Relaxed structures: PdZn7

In PdZn7, one Pd atom in 4 was replaced by Li or Co. All runs used one cell of 32 atoms, in which the atoms and the lattice relaxed.

Li substituting for Pd in PdZn7 (Fm-3m), 1 in 4, relaxed in r2SCAN:
{"group": "Pm-3m", "cell": {"a": 7.647}, "sites": [["Li", "1a", 0, 0, 0], ["Pd", "3c", 0, 0.5, 0.5], ["Zn", "1b", 0.5, 0.5, 0.5], ["Zn", "3d", 0, 0, 0.5], ["Zn", "12i", 0, 0.2497, 0.2497], ["Zn", "12j", 0.2501, 0.2501, 0.5]]}

Li substituting for Pd in PdZn7 (Fm-3m), 1 in 4, relaxed in PBEsol:
{"group": "Pm-3m", "cell": {"a": 7.614}, "sites": [["Li", "1a", 0, 0, 0], ["Pd", "3c", 0, 0.5, 0.5], ["Zn", "1b", 0.5, 0.5, 0.5], ["Zn", "3d", 0, 0, 0.5], ["Zn", "12i", 0, 0.2496, 0.2496], ["Zn", "12j", 0.2502, 0.2502, 0.5]]}

Li substituting for Pd in PdZn7 (Fm-3m), 1 in 4, relaxed in HSE06:
{"group": "Pm-3m", "cell": {"a": 7.761}, "sites": [["Li", "1a", 0, 0, 0], ["Pd", "3c", 0, 0.5, 0.5], ["Zn", "1b", 0.5, 0.5, 0.5], ["Zn", "3d", 0, 0, 0.5], ["Zn", "12i", 0, 0.2509, 0.2509], ["Zn", "12j", 0.2504, 0.2504, 0.5]]}

Co substituting for Pd in PdZn7 (Fm-3m), 1 in 4, relaxed in r2SCAN:
{"group": "Pm-3m", "cell": {"a": 7.603}, "sites": [["Co", "1a", 0, 0, 0], ["Pd", "3c", 0, 0.5, 0.5], ["Zn", "1b", 0.5, 0.5, 0.5], ["Zn", "3d", 0, 0, 0.5], ["Zn", "12i", 0, 0.2444, 0.2444], ["Zn", "12j", 0.2494, 0.2494, 0.5]]}

Co substituting for Pd in PdZn7 (Fm-3m), 1 in 4, relaxed in PBEsol:
{"group": "Pm-3m", "cell": {"a": 7.57}, "sites": [["Co", "1a", 0, 0, 0], ["Pd", "3c", 0, 0.5, 0.5], ["Zn", "1b", 0.5, 0.5, 0.5], ["Zn", "3d", 0, 0, 0.5], ["Zn", "12i", 0, 0.2447, 0.2447], ["Zn", "12j", 0.2494, 0.2494, 0.5]]}

Co substituting for Pd in PdZn7 (Fm-3m), 1 in 4, relaxed in HSE06:
{"group": "Pm-3m", "cell": {"a": 7.704}, "sites": [["Co", "1a", 0, 0, 0], ["Pd", "3c", 0, 0.5, 0.5], ["Zn", "1b", 0.5, 0.5, 0.5], ["Zn", "3d", 0, 0, 0.5], ["Zn", "12i", 0, 0.2441, 0.2441], ["Zn", "12j", 0.2494, 0.2494, 0.5]]}
